Relaxed structures: GaAlN2

One point defect at a time was put into GaAlN2: Al vacancy; Ga vacancy; N vacancy (next to 1 Al and 3 Ga). The perfect cell has 36 atoms. Its lattice was held, and the atoms relaxed.

A neutral N vacancy (next to 1 Al and 3 Ga) in GaAlN2 (P3m1), 36-atom cell, spin-polarized, relaxed in PBEsol (VASP):
{"group": "R3m", "cell": {"a": 9.438, "c": 15.287}, "sites": [["Al", "3a", 0, 0, 0.2736], ["Al", "3a", 0, 0, 0.6107], ["Al", "3a", 0, 0, 0.9437], ["Al", "18c", 0.0008, 0.3335, 0.6102], ["Ga", "9b", 0.1051, 0.2102, 0.4424], ["Ga", "9b", 0.1102, 0.5551, 0.7769], ["Ga", "9b", 0.1108, 0.2216, 0.7777], ["N", "3a", 0, 0, 0.0682], ["N", "3a", 0, 0, 0.7347], ["N", "9b", 0.1107, 0.2213, 0.5723], ["N", "9b", 0.1109, 0.2218, 0.2399], ["N", "9b", 0.1111, 0.2222, 0.9059], ["N", "18c", 0.0004, 0.3326, 0.401]]}
